Relaxed structures: Hf2TiPt9

Biaxial strain was applied to Hf2TiPt9 in the (0001) plane. Positive strain is tensile. Indices refer to the conventional cell of the ordered crystal (P-3m1). On the cubic axes of the simpler crystal in which Hf and Ti aren't told apart, (0001) is of the type {111}. The atoms and the rest of the lattice relaxed, so that the only stress is the imposed one.

Hf2TiPt9 (P-3m1), relaxed in MS-B86bl (VASP):
{"group": "P-3m1", "cell": {"a": 5.596, "c": 6.846}, "sites": [["Hf", "2d", "1/3", "2/3", 0.1649], ["Pt", "3f", 0, 0.5, 0.5], ["Pt", "6i", 0.1654, 0.3307, 0.8301], ["Ti", "1b", 0, 0, 0.5]]}

Hf2TiPt9 (P-3m1), relaxed in r2SCAN+rVV10 (our DFT code):
{"group": "P-3m1", "cell": {"a": 5.611, "c": 6.863}, "sites": [["Hf", "2d", "1/3", "2/3", 0.1645], ["Pt", "3f", 0, 0.5, 0.5], ["Pt", "6i", 0.1652, 0.3304, 0.8298], ["Ti", "1b", 0, 0, 0.5]]}

Hf2TiPt9 (P-3m1), relaxed in HISS (our DFT code):
{"group": "P-3m1", "cell": {"a": 5.604, "c": 6.855}, "sites": [["Hf", "2d", "1/3", "2/3", 0.3352], ["Pt", "3e", 0, 0.5, 0], ["Pt", "6i", 0.1652, 0.3304, 0.6704], ["Ti", "1a", 0, 0, 0]]}

Hf2TiPt9 (P-3m1), -0.75% biaxial strain in the (0001) plane, relaxed in r2SCAN (our DFT code):
{"group": "P-3m1", "cell": {"a": 5.588, "c": 6.925}, "sites": [["Hf", "2d", "1/3", "2/3", 0.1644], ["Pt", "3f", 0, 0.5, 0.5], ["Pt", "6i", 0.1654, 0.3307, 0.8298], ["Ti", "1b", 0, 0, 0.5]]}

Hf2TiPt9 (P-3m1), -0.75% biaxial strain in the (0001) plane, relaxed in PBEsol (our DFT code):
{"group": "P-3m1", "cell": {"a": 5.558, "c": 6.887}, "sites": [["Hf", "2d", "1/3", "2/3", 0.6645], ["Pt", "3e", 0, 0.5, 0], ["Pt", "6i", 0.1653, 0.3307, 0.3297], ["Ti", "1a", 0, 0, 0]]}

Hf2TiPt9 (P-3m1), -0.75% biaxial strain in the (0001) plane, relaxed in r2SCAN+rVV10 (our DFT code):
{"group": "P-3m1", "cell": {"a": 5.569, "c": 6.9}, "sites": [["Hf", "2d", "1/3", "2/3", 0.8356], ["Pt", "3f", 0, 0.5, 0.5], ["Pt", "6i", 0.1654, 0.3307, 0.1702], ["Ti", "1b", 0, 0, 0.5]]}

Hf2TiPt9 (P-3m1), -0.75% biaxial strain in the (0001) plane, relaxed in HSE06 (our DFT code):
{"group": "P-3m1", "cell": {"a": 5.578, "c": 6.911}, "sites": [["Hf", "2d", "1/3", "2/3", 0.1647], ["Pt", "3f", 0, 0.5, 0.5], ["Pt", "6i", 0.1654, 0.3307, 0.8296], ["Ti", "1b", 0, 0, 0.5]]}

Hf2TiPt9 (P-3m1), -1.5% biaxial strain in the (0001) plane, relaxed in r2SCAN (our DFT code):
{"group": "P-3m1", "cell": {"a": 5.546, "c": 6.963}, "sites": [["Hf", "2d", "1/3", "2/3", 0.8357], ["Pt", "3f", 0, 0.5, 0.5], ["Pt", "6i", 0.1655, 0.331, 0.1702], ["Ti", "1b", 0, 0, 0.5]]}

Hf2TiPt9 (P-3m1), -1.5% biaxial strain in the (0001) plane, relaxed in PBEsol (our DFT code):
{"group": "P-3m1", "cell": {"a": 5.516, "c": 6.924}, "sites": [["Hf", "2d", "1/3", "2/3", 0.8356], ["Pt", "3f", 0, 0.5, 0.5], ["Pt", "6i", 0.1655, 0.331, 0.1703], ["Ti", "1b", 0, 0, 0.5]]}

Hf2TiPt9 (P-3m1), -1.5% biaxial strain in the (0001) plane, relaxed in r2SCAN+rVV10 (our DFT code):
{"group": "P-3m1", "cell": {"a": 5.527, "c": 6.937}, "sites": [["Hf", "2d", "1/3", "2/3", 0.6643], ["Pt", "3e", 0, 0.5, 0], ["Pt", "6i", 0.1655, 0.331, 0.3299], ["Ti", "1a", 0, 0, 0]]}

Hf2TiPt9 (P-3m1), -1.5% biaxial strain in the (0001) plane, relaxed in HSE06 (our DFT code):
{"group": "P-3m1", "cell": {"a": 5.535, "c": 6.948}, "sites": [["Hf", "2d", "1/3", "2/3", 0.6646], ["Pt", "3e", 0, 0.5, 0], ["Pt", "6i", 0.1655, 0.331, 0.3296], ["Ti", "1a", 0, 0, 0]]}

Hf2TiPt9 (P-3m1), -2.25% biaxial strain in the (0001) plane, relaxed in r2SCAN (our DFT code):
{"group": "P-3m1", "cell": {"a": 5.504, "c": 7.001}, "sites": [["Hf", "2d", "1/3", "2/3", 0.6642], ["Pt", "3e", 0, 0.5, 0], ["Pt", "6i", 0.1656, 0.3312, 0.3297], ["Ti", "1a", 0, 0, 0]]}

Hf2TiPt9 (P-3m1), -2.25% biaxial strain in the (0001) plane, relaxed in PBEsol (our DFT code):
{"group": "P-3m1", "cell": {"a": 5.474, "c": 6.96}, "sites": [["Hf", "2d", "1/3", "2/3", 0.6642], ["Pt", "3e", 0, 0.5, 0], ["Pt", "6i", 0.1656, 0.3312, 0.3297], ["Ti", "1a", 0, 0, 0]]}

Hf2TiPt9 (P-3m1), -2.25% biaxial strain in the (0001) plane, relaxed in MS-B86bl (VASP):
{"group": "P-3m1", "cell": {"a": 5.471, "c": 6.955}, "sites": [["Hf", "2d", "1/3", "2/3", 0.6646], ["Pt", "3e", 0, 0.5, 0], ["Pt", "6i", 0.1657, 0.3315, 0.3301], ["Ti", "1a", 0, 0, 0]]}

Hf2TiPt9 (P-3m1), -2.25% biaxial strain in the (0001) plane, relaxed in r2SCAN+rVV10 (our DFT code):
{"group": "P-3m1", "cell": {"a": 5.485, "c": 6.974}, "sites": [["Hf", "2d", "1/3", "2/3", 0.6642], ["Pt", "3e", 0, 0.5, 0], ["Pt", "6i", 0.1656, 0.3312, 0.3298], ["Ti", "1a", 0, 0, 0]]}

Hf2TiPt9 (P-3m1), -2.25% biaxial strain in the (0001) plane, relaxed in HISS (our DFT code):
{"group": "P-3m1", "cell": {"a": 5.478, "c": 6.965}, "sites": [["Hf", "2d", "1/3", "2/3", 0.6645], ["Pt", "3e", 0, 0.5, 0], ["Pt", "6i", 0.1656, 0.3313, 0.3297], ["Ti", "1a", 0, 0, 0]]}

Hf2TiPt9 (P-3m1), -2.25% biaxial strain in the (0001) plane, relaxed in HSE06 (our DFT code):
{"group": "P-3m1", "cell": {"a": 5.493, "c": 6.985}, "sites": [["Hf", "2d", "1/3", "2/3", 0.1644], ["Pt", "3f", 0, 0.5, 0.5], ["Pt", "6i", 0.1656, 0.3313, 0.8296], ["Ti", "1b", 0, 0, 0.5]]}

Hf2TiPt9 (P-3m1), -2.25% biaxial strain in the (0001) plane, other dimensions held, relaxed in r2SCAN (our DFT code):
{"group": "P-3m1", "cell": {"a": 5.504, "c": 6.888}, "sites": [["Hf", "2d", "1/3", "2/3", 0.6643], ["Pt", "3e", 0, 0.5, 0], ["Pt", "6i", 0.1655, 0.331, 0.3298], ["Ti", "1a", 0, 0, 0]]}

Hf2TiPt9 (P-3m1), -2.25% biaxial strain in the (0001) plane, other dimensions held, relaxed in PBEsol (our DFT code):
{"group": "P-3m1", "cell": {"a": 5.474, "c": 6.851}, "sites": [["Hf", "2d", "1/3", "2/3", 0.6644], ["Pt", "3e", 0, 0.5, 0], ["Pt", "6i", 0.1655, 0.3309, 0.3297], ["Ti", "1a", 0, 0, 0]]}

Hf2TiPt9 (P-3m1), -2.25% biaxial strain in the (0001) plane, other dimensions held, relaxed in r2SCAN+rVV10 (our DFT code):
{"group": "P-3m1", "cell": {"a": 5.485, "c": 6.863}, "sites": [["Hf", "2d", "1/3", "2/3", 0.6643], ["Pt", "3e", 0, 0.5, 0], ["Pt", "6i", 0.1655, 0.3309, 0.3299], ["Ti", "1a", 0, 0, 0]]}

Hf2TiPt9 (P-3m1), -2.25% biaxial strain in the (0001) plane, other dimensions held, relaxed in HSE06 (our DFT code):
{"group": "P-3m1", "cell": {"a": 5.493, "c": 6.874}, "sites": [["Hf", "2d", "1/3", "2/3", 0.1645], ["Pt", "3f", 0, 0.5, 0.5], ["Pt", "6i", 0.1655, 0.331, 0.8297], ["Ti", "1b", 0, 0, 0.5]]}
